Relaxed structures: Mn2CoPd9

In Mn2CoPd9, every Mn atom was replaced by V, Fe or Hf. Each began in the structure of Mn2CoPd9, and the atoms and the lattice relaxed within its symmetry.

Mn2CoPd9 (P4/mmm), spin-polarized, relaxed in BEEF-vdW (VASP):
{"group": "P4/mmm", "cell": {"a": 3.934, "c": 11.876}, "sites": [["Co", "1a", 0, 0, 0], ["Mn", "2g", 0, 0, 0.3326], ["Pd", "1c", 0.5, 0.5, 0], ["Pd", "2e", 0, 0.5, 0.5], ["Pd", "2h", 0.5, 0.5, 0.3309], ["Pd", "4i", 0, 0.5, 0.162]]}

Fe2CoPd9 (P4/mmm), spin-polarized, relaxed in BEEF-vdW (VASP):
{"group": "P4/mmm", "cell": {"a": 3.915, "c": 11.733}, "sites": [["Co", "1a", 0, 0, 0], ["Fe", "2g", 0, 0, 0.3319], ["Pd", "1c", 0.5, 0.5, 0], ["Pd", "2e", 0, 0.5, 0.5], ["Pd", "2h", 0.5, 0.5, 0.3332], ["Pd", "4i", 0, 0.5, 0.1666]]}

Hf2CoPd9 (P4/mmm), spin-polarized, relaxed in BEEF-vdW (VASP):
{"group": "P4/mmm", "cell": {"a": 4.001, "c": 11.96}, "sites": [["Co", "1a", 0, 0, 0], ["Hf", "2g", 0, 0, 0.3266], ["Pd", "1c", 0.5, 0.5, 0], ["Pd", "2e", 0, 0.5, 0.5], ["Pd", "2h", 0.5, 0.5, 0.3323], ["Pd", "4i", 0, 0.5, 0.1635]]}
